Relaxed structures: MgRh3In2

In MgRh3In2, one In atom in 8 was replaced by Cd, Tl or Pb. All runs used one cell of 24 atoms, in which the atoms and the lattice relaxed.

MgRh3In2 (P4/mmm), relaxed in PBEsol (VASP):
{"group": "P4/mmm", "cell": {"a": 3.165, "c": 9.403}, "sites": [["In", "2g", 0, 0, 0.3272], ["Mg", "1a", 0, 0, 0], ["Rh", "1d", 0.5, 0.5, 0.5], ["Rh", "2h", 0.5, 0.5, 0.1637]]}

Cd substituting for In in MgRh3In2 (P4/mmm), 1 in 8, relaxed in r2SCAN (VASP):
{"group": "I4mm", "cell": {"a": 6.358, "c": 18.89}, "sites": [["Cd", "2a", 0, 0, 0.1641], ["In", "2a", 0, 0, 0.335], ["In", "2a", 0, 0, 0.6632], ["In", "2a", 0, 0, 0.8372], ["In", "4b", 0, 0.5, 0.1633], ["In", "4b", 0, 0.5, 0.3365], ["Mg", "2a", 0, 0, 0.0013], ["Mg", "2a", 0, 0, 0.4999], ["Mg", "4b", 0, 0.5, 0.0001], ["Rh", "8c", 0.2474, 0.2474, 0.7507], ["Rh", "8c", 0.2482, 0.2482, 0.5805], ["Rh", "8c", 0.2495, 0.2495, 0.4188]]}

Cd substituting for In in MgRh3In2 (P4/mmm), 1 in 8, relaxed in PBEsol (VASP):
{"group": "I4mm", "cell": {"a": 6.329, "c": 18.783}, "sites": [["Cd", "2a", 0, 0, 0.1643], ["In", "2a", 0, 0, 0.3347], ["In", "2a", 0, 0, 0.6634], ["In", "2a", 0, 0, 0.8369], ["In", "4b", 0, 0.5, 0.1635], ["In", "4b", 0, 0.5, 0.3362], ["Mg", "2a", 0, 0, 0.0013], ["Mg", "2a", 0, 0, 0.4999], ["Mg", "4b", 0, 0.5, 0.0001], ["Rh", "8c", 0.2474, 0.2474, 0.7506], ["Rh", "8c", 0.2483, 0.2483, 0.5811], ["Rh", "8c", 0.2495, 0.2495, 0.4182]]}

Tl substituting for In in MgRh3In2 (P4/mmm), 1 in 8, relaxed in r2SCAN (VASP):
{"group": "I4mm", "cell": {"a": 6.373, "c": 18.929}, "sites": [["In", "2a", 0, 0, 0.337], ["In", "2a", 0, 0, 0.6637], ["In", "2a", 0, 0, 0.837], ["In", "4b", 0, 0.5, 0.1634], ["In", "4b", 0, 0.5, 0.3368], ["Mg", "2a", 0, 0, 0.4995], ["Mg", "2a", 0, 0, 0.9997], ["Mg", "4b", 0, 0.5, 0.4998], ["Rh", "8c", 0.2478, 0.2478, 0.5807], ["Rh", "8c", 0.2486, 0.2486, 0.7507], ["Rh", "8c", 0.2499, 0.2499, 0.9186], ["Tl", "2a", 0, 0, 0.163]]}

Tl substituting for In in MgRh3In2 (P4/mmm), 1 in 8, relaxed in PBEsol (VASP):
{"group": "I4mm", "cell": {"a": 6.344, "c": 18.829}, "sites": [["In", "2a", 0, 0, 0.3367], ["In", "2a", 0, 0, 0.6639], ["In", "2a", 0, 0, 0.8368], ["In", "4b", 0, 0.5, 0.1636], ["In", "4b", 0, 0.5, 0.3366], ["Mg", "2a", 0, 0, 0.4994], ["Mg", "2a", 0, 0, 0.9998], ["Mg", "4b", 0, 0.5, 0.4998], ["Rh", "8c", 0.2478, 0.2478, 0.5813], ["Rh", "8c", 0.2486, 0.2486, 0.7506], ["Rh", "8c", 0.2499, 0.2499, 0.9181], ["Tl", "2a", 0, 0, 0.1633]]}

Pb substituting for In in MgRh3In2 (P4/mmm), 1 in 8, relaxed in r2SCAN (VASP):
{"group": "I4mm", "cell": {"a": 6.383, "c": 18.943}, "sites": [["In", "2a", 0, 0, 0.3384], ["In", "2a", 0, 0, 0.6639], ["In", "2a", 0, 0, 0.8368], ["In", "4b", 0, 0.5, 0.1635], ["In", "4b", 0, 0.5, 0.3371], ["Mg", "2a", 0, 0, 0.4995], ["Mg", "2a", 0, 0, 0.9984], ["Mg", "4b", 0, 0.5, 0.4996], ["Pb", "2a", 0, 0, 0.1626], ["Rh", "8c", 0.2488, 0.2488, 0.5812], ["Rh", "8c", 0.2496, 0.2496, 0.9186], ["Rh", "8c", 0.2498, 0.2498, 0.2503]]}

Pb substituting for In in MgRh3In2 (P4/mmm), 1 in 8, relaxed in PBEsol (VASP):
{"group": "I4mm", "cell": {"a": 6.355, "c": 18.838}, "sites": [["In", "2a", 0, 0, 0.3381], ["In", "2a", 0, 0, 0.6641], ["In", "2a", 0, 0, 0.8366], ["In", "4b", 0, 0.5, 0.1637], ["In", "4b", 0, 0.5, 0.3368], ["Mg", "2a", 0, 0, 0.4994], ["Mg", "2a", 0, 0, 0.9985], ["Mg", "4b", 0, 0.5, 0.4996], ["Pb", "2a", 0, 0, 0.1629], ["Rh", "8c", 0.2488, 0.2488, 0.5817], ["Rh", "8c", 0.2497, 0.2497, 0.9181], ["Rh", "8c", 0.2499, 0.2499, 0.2503]]}
